CoMn2S4 (C2/m)

CoMn2S4 was modelled from CoV2S4 (C2/m) by replacing V by Mn.

The DFT code relaxed the cell in PBEsol, with the DFT code's soft PAW datasets, plane waves to 420 eV, Gaussian smearing of 0.1 eV. A copy was also relaxed with the machine-learned potential PET-OMat-S.

Computing times, on virtual CPUs of a shared AMD EPYC server
Method | k-points | One run
PBEsol | 11×7×11 | 2.2 min on 1 CPU
r2SCAN | 11×7×11 | 90 s on 2 CPUs
PET-OMat-S | n/a | under 1 s on 1 CPU
PBEsol+DMFT (w2dynamics) | 12×6×12 | not given
One run is the wall time to compute the 7-atom cell from scratch, at fixed geometry with those k-points, plus any analysis of its bands, orbitals and charges, which differs between methods. DMFT's k-points and times are for primitive cells, which can have fewer atoms, and one run covers its bands and all the iterations of its loop.

The formation energy's elemental references include antiferromagnetic fcc Mn and the S8 molecule. The density of states is a broadened average over interpolated bands, and can be 20% or more from the value at the Fermi level itself. Bulk CoMn2S4 was computed with parallel spins. At its relaxed geometry under PBEsol, the lower of two antiparallel starts ends about 15 meV per magnetic atom lower, so the moment, gap and stability given are not the ground state's.

{"space_group": "C2/m (No. 12)", "abc_angstrom": [11.27, 3.19, 5.586], "angles": [90, 115.08, 90], "sites": [["S", "4i", 0.1051, 0, 0.4406], ["S", "4i", 0.3614, 0, 0.0178], ["Mn", "4i", 0.2665, 0, 0.3124], ["Co", "2a", 0, 0, 0]]}

Property | PBEsol | PET-OMat-S
Formation energy (eV/atom) | −0.663 | −0.559
Spin moment per atom (μB) | 0.40 | n/a
Volume per atom (Å³) | 12.99 | 14.04
Bulk modulus (GPa) | 118 | 92
Density of states within 0.4 eV of E_F (states/eV per atom) | 0.67 | n/a
Shear modulus (GPa) | 84 | 61
Debye temperature from elasticity (K) | 551 | 476

It has no band gap in PBEsol. The hybrid HSE06 in a DFT program has no result, as its electronic state failed the program's own checks. Dynamical mean-field theory (PBEsol+DMFT in w2dynamics; U = 7.3 eV and J = 0.88 eV on Co d; U = 6 eV and J = 0.76 eV on Mn d; a static U of 3 eV on S p) describes the paramagnet at 600 K. Such results depend on U and J, and some true Mott insulators stay metals. The paramagnet is a metal whose quasiparticles are damped, so its mass enhancement is rough. It has a mass enhancement of 2.8 and unscreened d moments of up to 1.3 μB.

At 0 K, PBEsol finds no imaginary vibration at the zone centre.